Crystal record: CaNiB3O7 (Cmme)

The starting structure is that of CaAlB3O7 (Cmme), with Al replaced by Ni.

VASP relaxed the atoms and the lattice in PBE+U, with PBE PAW potentials (B, O, Ca_pv, Ni_pv), a 520 eV cutoff, Gaussian smearing of 0.05 eV, U = 6.2 eV on Ni d and 4×4×5 k-points along the computed cell's own vectors. r2SCAN was run once at that geometry, with no U, from the same starting spins. The spins are collinear and spin–orbit coupling is left out, so no moment has an orbital part. An atom's moment is the part within a sphere round it, so the atoms' moments needn't add up to the cell's. In a test, such moments on V to Ni lay typically 0.2 to 0.4 μB from measured ordered moments. In a test, a search of spin orders like the one below ended with antiparallel spins for three in four known antiferromagnets, and with parallel ones for seven in eight ferromagnets.

Computing times, on virtual CPUs of a shared Intel Xeon server
Method | k-points | Work | Runs | Total CPU time
PBE+U (VASP) | 4×4×5 | 1 cell of 24 atoms, relaxed | 10 | 3.2 h
r2SCAN (VASP) | 4×4×5 | 1 cell of 24 atoms, fixed geometry | 1 | 42 min
A total includes any relaxation, mostly from another method's geometry, and further runs for band edges, spin states, other properties or references, whose cells and meshes can differ.

In a metal, r2SCAN tends to overstate moments. The PBE+U formation energy is against the pure elements, each relaxed by the same method but with no U on Ni. It includes the fitted corrections of Wang et al. (2021) that the Materials Project uses: −0.687 eV for each O and −2.541 eV for each Ni. In a test on known compounds, such values lay typically 0.05 eV per atom from measured enthalpies, and over 0.18 in one case of ten. It doesn't show whether the crystal is stable against other compounds.

Net spin moment of the 24-atom cell: PBE+U gives 2.00 μB, r2SCAN gives 2.00 μB
Formation energy: PBE+U gives −2.634 eV/atom
Volume: PBE+U gives 8.88 Å³ per atom

In PBE+U the state given has parallel spins, and no gap or one of under 0.1 eV. Its spins started with sizes of 1 μB on Ni. The crystal was first relaxed from a start with parallel spins, and one other pattern of signs was then tried at that geometry. The first state is the one given. The other had antiparallel spins that cancel, and lay 14 meV per atom of Ni above it. An order that wasn't tried may lie lower. The same was done from high starting moments on Ni, which ended 41 meV per atom higher, with up to 2.1 μB on Ni. The relaxation kept the symmetry of the atoms and their starting spins. Any distortions of under 0.02 Å were then averaged out.

The crystal is orthorhombic, Cmme (No. 67), with a = 8.039 Å, b = 11.780 Å, c = 4.501 Å. These and the sites are of the conventional cell, and the computed one has 24 atoms.

Element | Site | Position | Spin moment in PBE+U (μB) | Spin moment in r2SCAN (μB)
B | 8m | 0, 0.1357, 0.4578 | 0.00 | 0.00
B | 4b | 1/4, 0, 1/2 | 0.00 | 0.00
O | 8m | 0, 0.6365, 0.2245 | −0.12 | −0.06
O | 16o | 0.1473, 0.0750, 0.3105 | 0.00 | 0.04
O | 4g | 0, 1/4, 0.3345 | −0.04 | −0.02
Ca | 4e | 1/4, 1/4, 0 | 0.00 | 0.00
Ni | 4c | 0, 0, 0 | 1.32 | 0.96